Crystal record: AlSnO3 (P-31m)

AlSnO3 was built from AlGeO3 (P-31m) by replacing Ge by Sn.

Method
The geometry is from r2SCAN (our DFT code, 500 eV cutoff) under symmetry constraints. Single-point runs followed with the hybrid HSE06 (our DFT code) and the hybrid DSH+SOC (our DFT code). Values from PBEsol (our DFT code) follow a separate relaxation.

Computing times, on virtual CPUs of a shared AMD EPYC server
Method | k-points | One run
r2SCAN (our DFT code) | 7×7×5 | 26 s on 1 CPU
PBEsol (our DFT code) | 7×7×5 | 17 s on 1 CPU
SCAN (VASP) | 7×7×5 | not given
MS-PBEl (VASP) | 7×7×5 | not given
HSE06 (our DFT code) | 4×4×3 | 31 s on 1 CPU
DSH+SOC (our DFT code) | 4×4×3 | 3.8 min on 2 CPUs
One run is the wall time to compute the 10-atom cell from scratch, at fixed geometry with those k-points, plus any analysis of its bands, orbitals and charges, which differs between methods. One run of DSH+SOC (our DFT code) leaves out the run for its permittivity.

DSH is the doubly screened hybrid on PBE, with full exact exchange at short range, a share 1/ε∞ at long range, and a range that follows from the valence electrons' density. By the cell's electronic permittivity in r2SCAN, 1/ε∞ is 26.8%.

Structure
The crystal is trigonal, P-31m (No. 162), with a = 4.969 Å, c = 6.459 Å. Its sites are O 6k (0, 0.3636, 0.161); Al 2c (1/3, 2/3, 0); Sn 2e (0, 0, 0.284). Al has 6 O at 1.90 Å; Sn has 3 O at 1.97 Å.

Properties
Property | Method and value
Band gap (eV) | r2SCAN gives 2.64, HSE06 gives 3.47, PBEsol gives 1.99, DSH+SOC gives 4.74
Formation energy (eV/atom) | r2SCAN gives −2.375, PBEsol gives −2.227
Volume per atom (Å³) | r2SCAN gives 13.81, PBEsol gives 13.85
Mean static permittivity | r2SCAN gives 9.4, PBEsol gives 10.5
Bulk modulus (GPa) | PBEsol gives 109
Harmonic-mean electron mass (m_e) | r2SCAN gives 0.350, PBEsol gives 0.315
Harmonic-mean hole mass (m_e) | r2SCAN gives 0.54, PBEsol gives 0.48
Long-wavelength refractive index | r2SCAN gives 1.93, PBEsol gives 2.03
Shear modulus (GPa) | PBEsol gives 46
Debye temperature from elasticity (K) | PBEsol gives 437
Highest TO phonon at Γ (cm⁻¹) | r2SCAN gives 769, PBEsol gives 738

In r2SCAN the gap is direct; the valence edge is mainly O p.

Stability
At 0 K, r2SCAN finds no imaginary vibration at the zone centre, though the machine-learned potential MACE-MPA-0 finds it unstable against strain.